Relaxed structures: IrNiSi2

The outermost plane of Ir on both faces of a (010) film of IrNiSi2 was replaced by Co, Ru or Pt. The film has 16 atoms in its cell. They relaxed, at the in-plane lattice that an earlier step gave it.

A (010) film of IrNiSi2, about 12 Å thick (on the ordered crystal's own axes), relaxed in PBE (VASP):
16
Lattice="5.4321 0 0 0 3.2997 0 0 0 24.1999" pbc="T T F"
Ir 5.286 1.65 6.689
Si 3.756 0 7.258
Si 1.709 1.65 8.071
Ni 0.046 0 8.847
Ni 2.742 0 9.372
Si 4.468 1.65 10.118
Si 1.006 0 10.965
Ir 2.714 1.65 11.74
Ir 5.43 1.65 12.46
Si 3.722 0 13.235
Si 1.752 1.65 14.082
Ni 0.026 0 14.828
Ni 2.762 0 15.353
Si 4.425 1.65 16.129
Si 1.04 0 16.941
Ir 2.57 1.65 17.511

A (010) film of IrNiSi2, about 12 Å thick (on the ordered crystal's own axes), with Co for the outermost Ir, relaxed in PBE (VASP):
16
Lattice="5.4321 0 0 0 3.2997 0 0 0 23.822" pbc="T T F"
Co 5.236 1.65 6.693
Si 3.783 0 7.113
Si 1.69 1.65 7.912
Ni 0.059 0 8.655
Ni 2.741 0 9.209
Si 4.485 1.65 9.917
Si 1.007 0 10.787
Ir 2.727 1.65 11.542
Ir 0.011 1.65 12.28
Si 3.723 0 13.035
Si 1.769 1.65 13.905
Ni 0.025 0 14.613
Ni 2.775 0 15.167
Si 4.406 1.65 15.91
Si 1.067 0 16.709
Co 2.52 1.65 17.129

A (010) film of IrNiSi2, about 12 Å thick (on the ordered crystal's own axes), with Ru for the outermost Ir, relaxed in PBE (VASP):
16
Lattice="5.4321 0 0 0 3.2997 0 0 0 23.822" pbc="T T F"
Ru 5.32 1.65 6.455
Si 3.788 0 7.09
Si 1.687 1.65 7.878
Ni 0.036 0 8.662
Ni 2.732 0 9.185
Si 4.463 1.65 9.922
Si 0.995 0 10.773
Ir 2.707 1.65 11.545
Ir 5.423 1.65 12.277
Si 3.711 0 13.049
Si 1.747 1.65 13.9
Ni 0.016 0 14.637
Ni 2.752 0 15.16
Si 4.403 1.65 15.944
Si 1.072 0 16.732
Ru 2.604 1.65 17.367

A (010) film of IrNiSi2, about 12 Å thick (on the ordered crystal's own axes), with Pt for the outermost Ir, relaxed in PBE (VASP):
16
Lattice="5.4321 0 0 0 3.2997 0 0 0 23.822" pbc="T T F"
Pt 5.265 1.65 6.537
Si 3.662 0 7.053
Si 1.79 1.65 7.854
Ni 0.056 0 8.648
Ni 2.761 0 9.209
Si 4.463 1.65 9.925
Si 1.012 0 10.773
Ir 2.721 1.65 11.564
Ir 0.005 1.65 12.258
Si 3.728 0 13.049
Si 1.747 1.65 13.897
Ni 0.045 0 14.613
Ni 2.772 0 15.174
Si 4.506 1.65 15.968
Si 0.946 0 16.769
Pt 2.549 1.65 17.285
